Relaxed structures: In2Ga3Al3P8

In In2Ga3Al3P8, one In atom in 4 (site 1 of 2) was replaced by Zn, Ge or Cd. All runs used one cell of 32 atoms, in which the atoms and the lattice relaxed.

In2Ga3Al3P8 (Pm), relaxed in HSE06:
{"group": "Pm", "cell": {"a": 6.835, "b": 3.939, "c": 13.082, "beta": 99.91}, "sites": [["Al", "1a", 0.2509, 0, 0.7473], ["Al", "1b", 0.2547, 0.5, 0.2543], ["Al", "1b", 0.7458, 0.5, 0.7457], ["Ga", "1a", 0.4995, 0, 0.5027], ["Ga", "1b", 0.0044, 0.5, 0.5048], ["Ga", "1b", 0.4955, 0.5, 0.9945], ["In", "1a", 0.002, 0, 0.999], ["In", "1a", 0.748, 0, 0.2525], ["P", "1a", 0.0805, 0, 0.1953], ["P", "1a", 0.3235, 0, 0.9304], ["P", "1a", 0.5608, 0, 0.6864], ["P", "1a", 0.8162, 0, 0.4489], ["P", "1b", 0.0639, 0.5, 0.6901], ["P", "1b", 0.3153, 0.5, 0.44], ["P", "1b", 0.544, 0.5, 0.1789], ["P", "1b", 0.7951, 0.5, 0.9293]]}

Zn substituting for In (site 1 of 2) in In2Ga3Al3P8 (Pm), 1 in 4, relaxed in r2SCAN:
32
Lattice="0 -7.7768 0 6.8135 3.8884 0.0197 -2.2341 3.8884 12.852" pbc="T T T"
In 0.008 0 0.02
Ga 3.416 -1.921 0.091
Ga 3.416 1.921 0.091
P 1.199 -5.721 0.875
P 4.459 -3.888 0.906
P 1.199 -2.056 0.875
P 4.561 0 0.867
Al 1.161 -1.952 3.24
Al 4.542 0 3.222
Al 1.161 1.952 3.24
Al 4.542 3.888 3.262
P 2.298 -3.888 4.044
P 5.692 -1.94 4.001
P 2.296 0 4.023
P 5.692 1.94 4.001
Ga 2.303 -3.888 6.397
Ga 5.675 -1.946 6.375
Ga 2.3 0 6.394
Ga 5.675 1.946 6.375
P 0.026 -3.888 7.081
P 0.023 0 7.094
P 3.42 -1.947 7.22
P 3.42 1.947 7.22
In 0.041 -3.888 9.605
In -0.017 0 9.629
Al 3.425 1.976 9.616
Al 3.425 5.801 9.616
P 4.464 0 10.371
P 4.453 3.888 10.511
P 1.277 -1.935 10.577
P 1.277 1.935 10.577
Zn 4.536 3.888 12.869

Zn substituting for In (site 1 of 2) in In2Ga3Al3P8 (Pm), 1 in 4, relaxed in PBEsol:
32
Lattice="0 -7.756 0 6.7895 3.878 0.0174 -2.2304 3.878 12.8175" pbc="T T T"
In 0.011 0 0.027
Zn 6.747 0 0.018
Ga 3.4 -1.914 0.09
Ga 3.4 1.914 0.09
P 1.187 -5.698 0.866
P 4.442 -3.878 0.898
P 1.187 -2.058 0.866
P 4.551 0 0.856
Al 1.156 -1.946 3.225
Al 4.524 0 3.208
Al 1.156 1.946 3.225
Al 4.525 3.878 3.25
P 2.287 -3.878 4.033
P 5.671 -1.934 3.99
P 2.286 0 4.013
P 5.671 1.934 3.99
Ga 2.294 -3.878 6.38
Ga 5.654 -1.941 6.357
Ga 2.291 0 6.377
Ga 5.654 1.941 6.357
P 0.025 -3.878 7.065
P 0.021 0 7.078
P 3.407 -1.941 7.197
P 3.407 1.941 7.197
In 0.038 -3.878 9.58
In -0.022 0 9.601
Al 3.413 1.972 9.585
Al 3.413 5.784 9.585
P 4.447 0 10.349
P 1.268 -1.928 10.548
P 1.268 1.928 10.548
P 4.436 3.878 10.494

Zn substituting for In (site 1 of 2) in In2Ga3Al3P8 (Pm), 1 in 4, relaxed in HSE06:
32
Lattice="0 -7.812 0 6.7869 3.906 0.0118 -2.2404 3.906 12.8831" pbc="T T T"
In 0.018 0 0.024
Ga 3.408 -1.93 0.076
Ga 3.408 1.93 0.076
P 1.191 -5.757 0.884
P 4.438 -3.906 0.906
P 1.191 -2.055 0.884
P 4.534 0 0.873
Al 1.158 -1.958 3.246
Al 4.523 0 3.229
Al 1.158 1.958 3.246
Al 4.521 3.906 3.264
P 5.664 -1.95 4.003
P 2.28 0 4.034
P 5.664 1.95 4.003
P 2.28 -3.906 4.051
Ga 2.287 -3.906 6.41
Ga 5.646 -1.955 6.382
Ga 2.283 0 6.407
Ga 5.646 1.955 6.382
P 0.012 -3.906 7.104
P 0.009 0 7.116
P 3.395 -1.954 7.232
P 3.395 1.954 7.232
In 0.031 -3.906 9.627
In -0.021 0 9.648
Al 3.404 1.981 9.626
Al 3.404 5.831 9.626
P 4.429 0 10.399
P 4.416 3.906 10.517
P 1.253 -1.945 10.591
P 1.253 1.945 10.591
Zn 4.519 3.906 12.884

Ge substituting for In (site 1 of 2) in In2Ga3Al3P8 (Pm), 1 in 4, relaxed in r2SCAN:
32
Lattice="0 -7.8336 0 6.8298 3.9168 0.014 -2.2501 3.9168 12.8204" pbc="T T T"
In 6.815 -3.917 0.014
Ga 3.437 -1.969 0.066
Ge 6.798 0 0.068
Ga 3.437 1.969 0.066
P 1.219 -5.806 0.863
P 4.467 -3.917 0.902
P 1.219 -2.028 0.863
P 4.499 0 0.865
Al 1.159 -1.97 3.244
Al 4.549 0 3.234
Al 1.159 1.97 3.244
Al 4.549 3.917 3.254
P 2.297 -3.917 4.025
P 5.698 -1.956 3.983
P 2.289 0 3.999
P 5.698 1.956 3.983
Ga 2.302 -3.917 6.385
Ga 5.683 -1.961 6.364
Ga 2.298 0 6.386
Ga 5.683 1.961 6.364
P 0.017 -3.917 7.056
P 0.007 0 7.079
P 3.421 -1.967 7.202
P 3.421 1.967 7.202
In 0.043 -3.917 9.58
Al 3.421 -1.972 9.592
In 0.019 0 9.612
Al 3.421 1.972 9.592
P 4.474 0 10.317
P 1.273 -1.957 10.533
P 1.273 1.957 10.533
P 4.468 3.917 10.459

Ge substituting for In (site 1 of 2) in In2Ga3Al3P8 (Pm), 1 in 4, relaxed in PBEsol:
32
Lattice="0 -7.8146 0 6.805 3.9073 0.0131 -2.2436 3.9073 12.7786" pbc="T T T"
Ga 3.426 -1.965 0.062
Ge 6.78 0 0.065
Ga 3.426 1.965 0.062
P 1.207 -5.795 0.858
P 4.445 -3.907 0.899
P 1.207 -2.019 0.858
P 4.499 0 0.855
Al 1.152 -1.966 3.238
Al 4.537 0 3.225
Al 1.152 1.966 3.238
Al 4.53 3.907 3.248
P 2.285 -3.907 4.014
P 5.676 -1.952 3.973
P 2.281 0 3.981
P 5.676 1.952 3.973
Ga 5.663 -1.957 6.347
Ga 5.663 1.957 6.347
Ga 2.292 -3.907 6.366
Ga 2.293 0 6.365
P 0.016 -3.907 7.033
P 0.01 0 7.055
P 3.409 -1.964 7.175
P 3.409 1.964 7.175
In 0.041 -3.907 9.545
Al 3.408 -1.968 9.558
In 0.019 0 9.576
Al 3.408 1.968 9.558
P 4.458 0 10.284
P 4.455 3.907 10.434
P 1.262 -1.953 10.496
P 1.262 1.953 10.496
In 4.536 0 12.789

Ge substituting for In (site 1 of 2) in In2Ga3Al3P8 (Pm), 1 in 4, relaxed in HSE06:
32
Lattice="0 -7.8418 0 6.8223 3.9209 0.0066 -2.2617 3.9209 12.838" pbc="T T T"
In 6.805 -3.921 0.009
Ga 3.433 -1.973 0.059
Ge 6.791 0 0.059
Ga 3.433 1.973 0.059
P 1.212 -5.818 0.864
P 4.463 -3.921 0.898
P 1.212 -2.024 0.864
P 4.488 0 0.864
Al 1.154 -1.971 3.247
Al 4.535 0 3.232
Al 1.154 1.971 3.247
Al 4.539 3.921 3.252
P 2.289 -3.921 4.025
P 5.686 -1.957 3.979
P 2.28 0 4.007
P 5.686 1.957 3.979
Ga 2.294 -3.921 6.391
Ga 5.672 -1.962 6.364
Ga 2.288 0 6.396
Ga 5.672 1.962 6.364
P 0.011 -3.921 7.069
P 0.001 0 7.09
P 3.413 -1.969 7.21
P 3.413 1.969 7.21
In 0.031 -3.921 9.59
Al 3.411 -1.973 9.601
In 0.011 0 9.618
Al 3.411 1.973 9.601
P 4.46 0 10.332
P 1.258 -1.96 10.536
P 1.258 1.96 10.536
P 4.459 3.921 10.466

Cd substituting for In (site 1 of 2) in In2Ga3Al3P8 (Pm), 1 in 4, relaxed in r2SCAN:
32
Lattice="0 -7.8049 0 6.8466 3.9025 0.0261 -2.2331 3.9025 12.9299" pbc="T T T"
Ga 3.445 -1.934 0.085
Ga 3.445 1.934 0.085
P 1.263 -5.84 0.943
P 4.477 -3.902 0.924
P 1.263 -1.965 0.943
P 4.487 0 0.931
Al 1.177 -1.947 3.303
Al 4.56 0 3.28
Al 1.177 1.947 3.303
Al 4.568 3.902 3.292
P 5.723 -1.949 4.04
P 5.723 1.949 4.04
P 2.315 -3.902 4.079
P 2.314 0 4.087
Ga 2.317 -3.902 6.443
Ga 5.706 -1.953 6.426
Ga 2.312 0 6.438
Ga 5.706 1.953 6.426
P 0.03 -3.902 7.13
P 0.031 0 7.128
P 3.434 -1.945 7.254
P 3.434 1.945 7.254
Al 3.433 -1.963 9.647
Al 3.433 1.963 9.647
In 0.053 -3.902 9.668
In 0.026 0 9.666
P 4.494 0 10.427
P 4.484 3.902 10.413
P 1.29 -1.945 10.641
P 1.29 1.945 10.641
Cd 4.582 3.902 12.911
In 4.598 0 12.953

Cd substituting for In (site 1 of 2) in In2Ga3Al3P8 (Pm), 1 in 4, relaxed in PBEsol:
32
Lattice="0 -7.7813 0 6.8259 3.8906 0.0236 -2.2309 3.8906 12.8915" pbc="T T T"
In 6.81 -3.891 0.026
Ga 3.43 -1.927 0.083
Ga 3.43 1.927 0.083
P 1.25 -5.814 0.932
P 4.461 -3.891 0.915
P 1.25 -1.968 0.932
P 4.48 0 0.919
Al 1.171 -1.941 3.289
Al 4.544 0 3.266
Al 1.171 1.941 3.289
Al 4.552 3.891 3.279
P 5.704 -1.943 4.027
P 5.704 1.943 4.027
P 2.305 -3.891 4.066
P 2.305 0 4.073
Ga 2.309 -3.891 6.424
Ga 5.688 -1.946 6.406
Ga 2.304 0 6.419
Ga 5.688 1.946 6.406
P 0.029 -3.891 7.111
P 0.03 0 7.108
P 3.424 -1.94 7.229
P 3.424 1.94 7.229
In 0.051 -3.891 9.638
Al 3.423 -1.958 9.616
In 0.022 0 9.635
Al 3.423 1.958 9.616
P 4.482 0 10.399
P 4.472 3.891 10.397
P 1.282 -1.938 10.608
P 1.282 1.938 10.608
Cd 4.56 3.891 12.877

Cd substituting for In (site 1 of 2) in In2Ga3Al3P8 (Pm), 1 in 4, relaxed in HSE06:
32
Lattice="0 -7.8364 0 6.8202 3.9182 0.0179 -2.24 3.9182 12.9518" pbc="T T T"
In -0.001 0 0.005
Ga 3.436 -1.95 0.066
Ga 3.436 1.95 0.066
P 1.252 -5.865 0.946
P 4.462 -3.918 0.921
P 1.252 -1.971 0.946
P 4.455 0 0.932
Al 1.174 -1.954 3.305
Al 4.54 0 3.284
Al 1.174 1.954 3.305
Al 4.548 3.918 3.291
P 5.696 -1.958 4.037
P 5.696 1.958 4.037
P 2.299 -3.918 4.082
P 2.298 0 4.092
Ga 5.678 -1.96 6.428
Ga 2.295 0 6.449
Ga 5.678 1.96 6.428
Ga 2.301 -3.918 6.452
P 0.018 -3.918 7.146
P 0.017 0 7.144
P 3.411 -1.953 7.263
P 3.411 1.953 7.263
In 0.04 -3.918 9.681
Al 3.414 -1.969 9.655
In 0.012 0 9.679
Al 3.414 1.969 9.655
P 4.461 0 10.447
P 4.445 3.918 10.428
P 1.267 -1.953 10.643
P 1.267 1.953 10.643
Cd 4.555 3.918 12.927
